Relaxed structures: Zr3TiO8

Biaxial strain was applied to Zr3TiO8 in the (001) plane. Positive strain is tensile. Indices refer to the conventional cell of the ordered crystal (P-43m). The atoms and the rest of the lattice relaxed, so that the only stress is the imposed one.

Zr3TiO8 (P-43m), -2.4% biaxial strain in the (001) plane, relaxed in HSE06 (VASP):
{"group": "P-42m", "cell": {"a": 4.942, "c": 5.16}, "sites": [["O", "4n", 0.2121, 0.2121, 0.2022], ["O", "4n", 0.2823, 0.2823, 0.7015], ["Ti", "1b", 0.5, 0.5, 0.5], ["Zr", "1c", 0, 0, 0.5], ["Zr", "2e", 0, 0.5, 0]]}

Zr3TiO8 (P-43m), -2.4% biaxial strain in the (001) plane, relaxed in PBEsol (VASP):
{"group": "P-42m", "cell": {"a": 4.935, "c": 5.152}, "sites": [["O", "4n", 0.2129, 0.2129, 0.2042], ["O", "4n", 0.2816, 0.2816, 0.7038], ["Ti", "1b", 0.5, 0.5, 0.5], ["Zr", "1c", 0, 0, 0.5], ["Zr", "2e", 0, 0.5, 0]]}

Zr3TiO8 (P-43m), -2.4% biaxial strain in the (001) plane, relaxed in r2SCAN (VASP):
{"group": "P-42m", "cell": {"a": 4.959, "c": 5.181}, "sites": [["O", "4n", 0.2128, 0.2128, 0.2021], ["O", "4n", 0.2815, 0.2815, 0.7013], ["Ti", "1b", 0.5, 0.5, 0.5], ["Zr", "1c", 0, 0, 0.5], ["Zr", "2e", 0, 0.5, 0]]}

Zr3TiO8 (P-43m), -1.2% biaxial strain in the (001) plane, relaxed in HSE06 (VASP):
{"group": "P-42m", "cell": {"a": 5.002, "c": 5.109}, "sites": [["O", "4n", 0.2091, 0.2091, 0.2042], ["O", "4n", 0.2856, 0.2856, 0.7061], ["Ti", "1b", 0.5, 0.5, 0.5], ["Zr", "1c", 0, 0, 0.5], ["Zr", "2e", 0, 0.5, 0]]}

Zr3TiO8 (P-43m), -1.2% biaxial strain in the (001) plane, relaxed in PBEsol (VASP):
{"group": "P-42m", "cell": {"a": 4.996, "c": 5.102}, "sites": [["O", "4n", 0.2101, 0.2101, 0.2058], ["O", "4n", 0.2845, 0.2845, 0.7079], ["Ti", "1b", 0.5, 0.5, 0.5], ["Zr", "1c", 0, 0, 0.5], ["Zr", "2e", 0, 0.5, 0]]}

Zr3TiO8 (P-43m), -1.2% biaxial strain in the (001) plane, relaxed in r2SCAN (VASP):
{"group": "P-42m", "cell": {"a": 5.02, "c": 5.128}, "sites": [["O", "4n", 0.2097, 0.2097, 0.2044], ["O", "4n", 0.2849, 0.2849, 0.7063], ["Ti", "1b", 0.5, 0.5, 0.5], ["Zr", "1c", 0, 0, 0.5], ["Zr", "2e", 0, 0.5, 0]]}

Zr3TiO8 (P-43m), +1.2% biaxial strain in the (001) plane, relaxed in HSE06 (VASP):
{"group": "P-42m", "cell": {"a": 5.124, "c": 5.021}, "sites": [["O", "4n", 0.2038, 0.2038, 0.2083], ["O", "4n", 0.2924, 0.2924, 0.7157], ["Ti", "1b", 0.5, 0.5, 0.5], ["Zr", "1c", 0, 0, 0.5], ["Zr", "2e", 0, 0.5, 0]]}

Zr3TiO8 (P-43m), +1.2% biaxial strain in the (001) plane, relaxed in PBEsol (VASP):
{"group": "P-42m", "cell": {"a": 5.117, "c": 5.014}, "sites": [["O", "4n", 0.2051, 0.2051, 0.2092], ["O", "4n", 0.2909, 0.2909, 0.7166], ["Ti", "1b", 0.5, 0.5, 0.5], ["Zr", "1c", 0, 0, 0.5], ["Zr", "2e", 0, 0.5, 0]]}

Zr3TiO8 (P-43m), +1.2% biaxial strain in the (001) plane, relaxed in r2SCAN (VASP):
{"group": "P-42m", "cell": {"a": 5.142, "c": 5.038}, "sites": [["O", "4n", 0.2043, 0.2043, 0.2089], ["O", "4n", 0.2919, 0.2919, 0.7165], ["Ti", "1b", 0.5, 0.5, 0.5], ["Zr", "1c", 0, 0, 0.5], ["Zr", "2e", 0, 0.5, 0]]}

Zr3TiO8 (P-43m), +2.4% biaxial strain in the (001) plane, relaxed in HSE06 (VASP):
{"group": "P-42m", "cell": {"a": 5.185, "c": 4.983}, "sites": [["O", "4n", 0.2017, 0.2017, 0.2101], ["O", "4n", 0.2956, 0.2956, 0.7201], ["Ti", "1b", 0.5, 0.5, 0.5], ["Zr", "1c", 0, 0, 0.5], ["Zr", "2e", 0, 0.5, 0]]}

Zr3TiO8 (P-43m), +2.4% biaxial strain in the (001) plane, relaxed in PBEsol (VASP):
{"group": "P-42m", "cell": {"a": 5.178, "c": 4.976}, "sites": [["O", "4n", 0.2029, 0.2029, 0.2107], ["O", "4n", 0.294, 0.294, 0.7207], ["Ti", "1b", 0.5, 0.5, 0.5], ["Zr", "1c", 0, 0, 0.5], ["Zr", "2e", 0, 0.5, 0]]}

Zr3TiO8 (P-43m), +2.4% biaxial strain in the (001) plane, relaxed in r2SCAN (VASP):
{"group": "P-42m", "cell": {"a": 5.202, "c": 4.999}, "sites": [["O", "4n", 0.2021, 0.2021, 0.2107], ["O", "4n", 0.2951, 0.2951, 0.7208], ["Ti", "1b", 0.5, 0.5, 0.5], ["Zr", "1c", 0, 0, 0.5], ["Zr", "2e", 0, 0.5, 0]]}

Zr3TiO8 (P-43m), +2.4% biaxial strain in the (001) plane, other dimensions held, relaxed in HSE06 (VASP):
{"group": "P-42m", "cell": {"a": 5.185, "c": 5.063}, "sites": [["O", "4n", 0.2013, 0.2013, 0.2076], ["O", "4n", 0.2948, 0.2948, 0.7164], ["Ti", "1b", 0.5, 0.5, 0.5], ["Zr", "1c", 0, 0, 0.5], ["Zr", "2e", 0, 0.5, 0]]}

Zr3TiO8 (P-43m), +2.4% biaxial strain in the (001) plane, other dimensions held, relaxed in PBEsol (VASP):
{"group": "P-42m", "cell": {"a": 5.178, "c": 5.057}, "sites": [["O", "4n", 0.2024, 0.2024, 0.2083], ["O", "4n", 0.2933, 0.2933, 0.7174], ["Ti", "1b", 0.5, 0.5, 0.5], ["Zr", "1c", 0, 0, 0.5], ["Zr", "2e", 0, 0.5, 0]]}

Zr3TiO8 (P-43m), +2.4% biaxial strain in the (001) plane, other dimensions held, relaxed in r2SCAN (VASP):
{"group": "P-42m", "cell": {"a": 5.202, "c": 5.081}, "sites": [["O", "4n", 0.2017, 0.2017, 0.2082], ["O", "4n", 0.2943, 0.2943, 0.7174], ["Ti", "1b", 0.5, 0.5, 0.5], ["Zr", "1c", 0, 0, 0.5], ["Zr", "2e", 0, 0.5, 0]]}
